Relaxed structures: YBr

Sheets with different numbers of (0001) layers were taken from layered YBr, stacked as in the bulk. Each sheet stands free in vacuum, and its atoms and in-plane lattice relaxed.

A sheet of YBr (P-3m1), 1 layer, relaxed in r2SCAN+D3(BJ):
4
Lattice="3.7633 0 0 -1.8816 3.2591 0 0 0 19.8335" pbc="T T F"
Br 0 2.173 6.536
Y 1.882 1.086 8.475
Y 0 2.173 11.359
Br 1.882 1.086 13.298

A sheet of YBr (P-3m1), 1 layer, relaxed in rVV10:
4
Lattice="3.7659 0 0 -1.883 3.2614 0 0 0 19.8335" pbc="T T F"
Br 0 2.174 6.495
Y 1.883 1.087 8.473
Y 0 2.174 11.361
Br 1.883 1.087 13.339

A sheet of YBr (P-3m1), 2 layers, relaxed in r2SCAN+D3(BJ):
8
Lattice="3.7618 0 0 -1.8809 3.2578 0 0 0 29.8255" pbc="T T F"
Br 0 2.172 6.534
Y 1.881 1.086 8.472
Y 0 2.172 11.354
Br 1.881 1.086 13.289
Br 0 2.172 16.537
Y 1.881 1.086 18.471
Y 0 2.172 21.353
Br 1.881 1.086 23.292

A sheet of YBr (P-3m1), 2 layers, relaxed in rVV10:
8
Lattice="3.7661 0 0 -1.8831 3.2616 0 0 0 29.8255" pbc="T T F"
Br 0 2.174 6.491
Y 1.883 1.087 8.468
Y 0 2.174 11.356
Br 1.883 1.087 13.331
Br 0 2.174 16.495
Y 1.883 1.087 18.47
Y 0 2.174 21.357
Br 1.883 1.087 23.335

A sheet of YBr (P-3m1), 3 layers, relaxed in r2SCAN+D3(BJ):
12
Lattice="3.7615 0 0 -1.8808 3.2576 0 0 0 39.8175" pbc="T T F"
Br 0 2.172 6.538
Y 1.881 1.086 8.477
Y 0 2.172 11.359
Br 1.881 1.086 13.293
Br 0 2.172 16.535
Y 1.881 1.086 18.469
Y 0 2.172 21.348
Br 1.881 1.086 23.282
Br 0 2.172 26.524
Y 1.881 1.086 28.459
Y 0 2.172 31.34
Br 1.881 1.086 33.279

A sheet of YBr (P-3m1), 3 layers, relaxed in rVV10:
12
Lattice="3.7667 0 0 -1.8834 3.2621 0 0 0 39.8175" pbc="T T F"
Br 0 2.175 6.488
Y 1.883 1.087 8.466
Y 0 2.175 11.353
Br 1.883 1.087 13.328
Br 0 2.175 16.491
Y 1.883 1.087 18.466
Y 0 2.175 21.352
Br 1.883 1.087 23.326
Br 0 2.175 26.489
Y 1.883 1.087 28.464
Y 0 2.175 31.352
Br 1.883 1.087 33.329
